Orthorhombic WMoIrCu5 from first principles

This crystal was derived from WMoIrCo5 (Amm2; itself made from WCo3 by substitution) by replacing Co by Cu.

Method
We optimised the atoms and lattice with plane-wave r2SCAN in VASP, keeping the symmetry. We then ran LDA (GPAW) on the result. For comparison we relaxed it with the machine-learned potential PET-OMat-S.

Computing times, on virtual CPUs of a shared Intel Xeon server
Method | k-points | One run
r2SCAN (VASP) | 9×8×8 | not given
r2SCAN (GPAW) | 9×8×8 | 5.7 min on 8 CPUs
LDA (GPAW) | 9×8×8 | 3.3 min on 4 CPUs
MS2 (VASP) | 9×8×8 | not given
PET-OMat-S | n/a | under 1 s on 1 CPU
One run is the wall time to compute the 8-atom cell from scratch, at fixed geometry with those k-points, plus any analysis of its bands, orbitals and charges, which differs between methods.

The density of states is a broadened average over interpolated bands, and can be 20% or more from the value at the Fermi level itself.

Structure
The crystal is orthorhombic (Amm2). Its primitive cell in POSCAR format:
WMoIrCu5
1.0
4.2686 0 0
0 2.6623 4.6058
0 -2.6623 4.6058
Cu Mo W Ir
5 1 1 1
Direct
0.5 0.6627 0.1908
0 0.8362 0.3182
0.5 0.1556 0.1556
0.5 0.1908 0.6627
0 0.3182 0.8362
0 0.3281 0.3281
0.5 0.6812 0.6812
0 0.8272 0.8272

Properties
Property | Method and value
Formation energy (eV/atom) | r2SCAN gives 0.249, PET-OMat-S gives 0.244
Volume per atom (Å³) | r2SCAN gives 13.09, PET-OMat-S gives 13.33
Density of states within 0.4 eV of E_F (states/eV per atom) | r2SCAN gives 0.64, LDA gives 0.71

It has no band gap in r2SCAN.

Stability
At 0 K, PET-OMat-S finds it unstable against strain. In r2SCAN it is unstable against its elements.